Monoclinic Hf4TiC5 from first principles

The starting structure is that of HfC (Fm-3m), with 1/5 of the Hf replaced by Ti in one ordered arrangement.

How was it computed?
GPAW relaxed the cell in PBEsol, with GPAW's PBE PAW data sets, plane waves to 550 eV, Gaussian smearing of 0.1 eV. A copy was also relaxed with the machine-learned potential PET-MAD-S 1.6.

Computing times, on virtual CPUs of a shared server
Method | k-points | One run
PBEsol (GPAW) | 9×9×9 | 5.5 min on 8 CPUs
PET-MAD-S 1.6 | n/a | under 1 s on 1 CPU
One run is the wall time to compute the 10-atom cell from scratch, at fixed geometry with those k-points, plus any analysis of its bands, orbitals and charges, which differs between methods.

The density of states is a broadened average over interpolated bands, and can be 20% or more from the value at the Fermi level itself. The formation energy's elemental references include diamond-cubic C.

Where are the atoms?
data_Hf4TiC5
_symmetry_space_group_name_H-M 'C2/m'
_symmetry_Int_Tables_number 12
_cell_length_a 10.692
_cell_length_b 3.23
_cell_length_c 7.897
_cell_angle_alpha 90
_cell_angle_beta 119.46
_cell_angle_gamma 90
loop_
_atom_site_label
_atom_site_fract_x
_atom_site_fract_y
_atom_site_fract_z
C1 0.4036 0 0.5964
C2 0 0 0
C3 0.1968 0 0.7935
Ti1 0 0 0.5
Hf1 0.2006 0 0.3027
Hf2 0.4002 0 0.1025

What does the calculation predict?
Property | PBEsol | PET-MAD-S 1.6
Formation energy (eV/atom) | −0.945 | −1.091
Volume per atom (Å³) | 11.87 | 12.08
Bulk modulus (GPa) | n/a | 221
Density of states at E_F (states/eV per atom) | 0.14 | n/a

It has no band gap in PBEsol, and the states at the Fermi level are mainly C p and Hf d.

What is known of its stability?
At 0 K, PET-MAD-S 1.6 finds no imaginary vibration in a supercell of 80 atoms.